Relaxed structures: Ba2CaO3

Shear strain was applied to Ba2CaO3 between [001] and [010]. The strain is the decrease of the right angle between them, in hundredths of a radian. Only the atoms relaxed in the strained cells.

Ba2CaO3 (C2/c), relaxed in r2SCAN+D4:
{"group": "C2/c", "cell": {"a": 6.33, "b": 11.843, "c": 12.93, "beta": 94.75}, "sites": [["Ba", "8f", 0.2217, 0.116, 0.4197], ["Ba", "8f", 0.2308, 0.2064, 0.8565], ["Ca", "8f", 0.2267, 0.4971, 0.3409], ["O", "4e", 0, 0.0152, 0.75], ["O", "4e", 0, 0.3873, 0.75], ["O", "8f", 0.1367, 0.3222, 0.3833], ["O", "8f", 0.1778, 0.1092, 0.0278]]}

Ba2CaO3 (C2/c), +1.2% shear strain between [001] and [010], relaxed in r2SCAN:
{"group": "P-1", "cell": {"a": 6.363, "b": 6.726, "c": 12.972, "alpha": 88.34, "beta": 85.21, "gamma": 61.83}, "sites": [["Ba", "2i", 0.025, 0.4123, 0.643], ["Ba", "2i", 0.1044, 0.2327, 0.0803], ["Ba", "2i", 0.337, 0.7668, 0.5804], ["Ba", "2i", 0.4363, 0.5886, 0.1425], ["Ca", "2i", 0.2707, 0.0049, 0.8406], ["Ca", "2i", 0.2758, 0.9943, 0.3406], ["O", "2i", 0.0142, 0.9683, 0.2509], ["O", "2i", 0.065, 0.2209, 0.4714], ["O", "2i", 0.1886, 0.3535, 0.8849], ["O", "2i", 0.2864, 0.7824, 0.9718], ["O", "2i", 0.3852, 0.2256, 0.2498], ["O", "2i", 0.4595, 0.3541, 0.6165]]}

Ba2CaO3 (C2/c), +1.2% shear strain between [001] and [010], relaxed in PBEsol:
{"group": "P-1", "cell": {"a": 6.32, "b": 6.666, "c": 12.882, "alpha": 88.16, "beta": 84.84, "gamma": 61.77}, "sites": [["Ba", "2i", 0.0253, 0.4094, 0.6415], ["Ba", "2i", 0.1025, 0.2356, 0.0812], ["Ba", "2i", 0.3386, 0.7635, 0.5814], ["Ba", "2i", 0.4338, 0.5912, 0.1411], ["Ca", "2i", 0.2712, 0.0042, 0.8407], ["Ca", "2i", 0.275, 0.9952, 0.3407], ["O", "2i", 0.0148, 0.966, 0.251], ["O", "2i", 0.058, 0.2253, 0.4702], ["O", "2i", 0.1933, 0.3512, 0.8881], ["O", "2i", 0.2839, 0.7787, 0.9708], ["O", "2i", 0.383, 0.2294, 0.2497], ["O", "2i", 0.4573, 0.3516, 0.6136]]}

Ba2CaO3 (C2/c), +2.4% shear strain between [001] and [010], relaxed in r2SCAN:
{"group": "P-1", "cell": {"a": 6.363, "b": 6.723, "c": 12.973, "alpha": 88.95, "beta": 85.21, "gamma": 61.88}, "sites": [["Ba", "2i", 0.025, 0.4126, 0.6432], ["Ba", "2i", 0.1048, 0.2326, 0.0803], ["Ba", "2i", 0.3371, 0.7664, 0.5805], ["Ba", "2i", 0.4358, 0.5892, 0.1422], ["Ca", "2i", 0.2709, 0.0045, 0.8407], ["Ca", "2i", 0.2758, 0.994, 0.3406], ["O", "2i", 0.0127, 0.9679, 0.2518], ["O", "2i", 0.0629, 0.2226, 0.4712], ["O", "2i", 0.1898, 0.3532, 0.8857], ["O", "2i", 0.2866, 0.7839, 0.9719], ["O", "2i", 0.3833, 0.2255, 0.2496], ["O", "2i", 0.4602, 0.3542, 0.6172]]}

Ba2CaO3 (C2/c), +2.4% shear strain between [001] and [010], relaxed in PBEsol:
{"group": "P-1", "cell": {"a": 6.32, "b": 6.663, "c": 12.883, "alpha": 88.77, "beta": 84.84, "gamma": 61.82}, "sites": [["Ba", "2i", 0.0254, 0.4096, 0.6417], ["Ba", "2i", 0.1026, 0.2355, 0.0811], ["Ba", "2i", 0.339, 0.7629, 0.5815], ["Ba", "2i", 0.4331, 0.5918, 0.1407], ["Ca", "2i", 0.2718, 0.0038, 0.8407], ["Ca", "2i", 0.2747, 0.995, 0.3407], ["O", "2i", 0.0128, 0.9655, 0.2521], ["O", "2i", 0.0554, 0.2274, 0.4699], ["O", "2i", 0.1946, 0.3509, 0.889], ["O", "2i", 0.2841, 0.7805, 0.9709], ["O", "2i", 0.3807, 0.2293, 0.2495], ["O", "2i", 0.4582, 0.3516, 0.6144]]}

Ba2CaO3 (C2/c), +3.6% shear strain between [001] and [010], relaxed in r2SCAN:
{"group": "P-1", "cell": {"a": 6.363, "b": 6.721, "c": 12.974, "alpha": 89.55, "beta": 85.2, "gamma": 61.93}, "sites": [["Ba", "2i", 0.0251, 0.4128, 0.6433], ["Ba", "2i", 0.1051, 0.2326, 0.0803], ["Ba", "2i", 0.3373, 0.7658, 0.5806], ["Ba", "2i", 0.4353, 0.5898, 0.1419], ["Ca", "2i", 0.2712, 0.0041, 0.8406], ["Ca", "2i", 0.2757, 0.9937, 0.3406], ["O", "2i", 0.0112, 0.9671, 0.2527], ["O", "2i", 0.0603, 0.2245, 0.471], ["O", "2i", 0.1913, 0.3527, 0.8866], ["O", "2i", 0.2869, 0.7854, 0.9719], ["O", "2i", 0.3814, 0.2252, 0.2495], ["O", "2i", 0.4608, 0.3543, 0.6178]]}

Ba2CaO3 (C2/c), +3.6% shear strain between [001] and [010], relaxed in PBEsol:
{"group": "P-1", "cell": {"a": 6.32, "b": 6.661, "c": 12.884, "alpha": 89.37, "beta": 84.84, "gamma": 61.87}, "sites": [["Ba", "2i", 0.0256, 0.4097, 0.6419], ["Ba", "2i", 0.1027, 0.2354, 0.081], ["Ba", "2i", 0.3397, 0.762, 0.5817], ["Ba", "2i", 0.4324, 0.5924, 0.1404], ["Ca", "2i", 0.2723, 0.0035, 0.8407], ["Ca", "2i", 0.2742, 0.9948, 0.3407], ["O", "2i", 0.0109, 0.9649, 0.2531], ["O", "2i", 0.0525, 0.2297, 0.4696], ["O", "2i", 0.196, 0.3505, 0.8899], ["O", "2i", 0.2842, 0.7823, 0.9711], ["O", "2i", 0.3784, 0.2291, 0.2492], ["O", "2i", 0.4591, 0.3515, 0.6152]]}

Ba2CaO3 (C2/c), +3.6% shear strain between [001] and [010], relaxed in r2SCAN+D4:
{"group": "P-1", "cell": {"a": 6.33, "b": 6.706, "c": 12.931, "alpha": 89.58, "beta": 85.26, "gamma": 62.02}, "sites": [["Ba", "2i", 0.0245, 0.4137, 0.6441], ["Ba", "2i", 0.1069, 0.2317, 0.0803], ["Ba", "2i", 0.3378, 0.7668, 0.5804], ["Ba", "2i", 0.4357, 0.5887, 0.1426], ["Ca", "2i", 0.2705, 0.0048, 0.841], ["Ca", "2i", 0.2768, 0.993, 0.3407], ["O", "2i", 0.0112, 0.9682, 0.2527], ["O", "2i", 0.0623, 0.2236, 0.4715], ["O", "2i", 0.1891, 0.3544, 0.8855], ["O", "2i", 0.2877, 0.7861, 0.9726], ["O", "2i", 0.3821, 0.2248, 0.2494], ["O", "2i", 0.4611, 0.3562, 0.6187]]}
